Relaxed structures: GaBO3

In GaBO3, one B atom in 8 was replaced by Si or Sn. All runs used one cell of 40 atoms, in which the atoms and the lattice relaxed.

Si substituting for B in GaBO3 (R-3c), 1 in 8, relaxed in PBEsol (VASP):
{"group": "R3", "cell": {"a": 9.279, "c": 14.312}, "sites": [["B", "3a", 0, 0, 0.7529], ["B", "9b", 0.1641, 0.336, 0.0767], ["B", "9b", 0.1672, 0.8288, 0.581], ["Ga", "3a", 0, 0, 0.0001], ["Ga", "3a", 0, 0, 0.5109], ["Ga", "9b", 0.1689, 0.3417, 0.8347], ["Ga", "9b", 0.1733, 0.3506, 0.3312], ["O", "9b", 0.0023, 0.8516, 0.7504], ["O", "9b", 0.0028, 0.6515, 0.2436], ["O", "9b", 0.0098, 0.1667, 0.2534], ["O", "9b", 0.0155, 0.334, 0.0842], ["O", "9b", 0.0205, 0.8299, 0.0806], ["O", "9b", 0.0229, 0.186, 0.5831], ["O", "9b", 0.1681, 0.4848, 0.5834], ["O", "9b", 0.1719, 0.1523, 0.3998], ["Si", "3a", 0, 0, 0.3049]]}

Sn substituting for B in GaBO3 (R-3c), 1 in 8, relaxed in PBEsol (VASP):
{"group": "R3", "cell": {"a": 9.392, "c": 14.414}, "sites": [["B", "3a", 0, 0, 0.748], ["B", "9b", 0.0057, 0.5118, 0.2526], ["B", "9b", 0.1623, 0.3359, 0.0853], ["Ga", "3a", 0, 0, 0.5003], ["Ga", "3a", 0, 0, 0.9926], ["Ga", "9b", 0.0259, 0.5039, 0.5054], ["Ga", "9b", 0.1647, 0.3347, 0.3351], ["O", "9b", 0.0006, 0.6563, 0.2532], ["O", "9b", 0.0139, 0.3351, 0.0858], ["O", "9b", 0.0242, 0.8427, 0.0873], ["O", "9b", 0.0259, 0.182, 0.5855], ["O", "9b", 0.148, 0.1473, 0.751], ["O", "9b", 0.1487, 0.4729, 0.921], ["O", "9b", 0.1676, 0.6878, 0.0851], ["O", "9b", 0.1818, 0.4813, 0.5847], ["Sn", "3a", 0, 0, 0.1978]]}
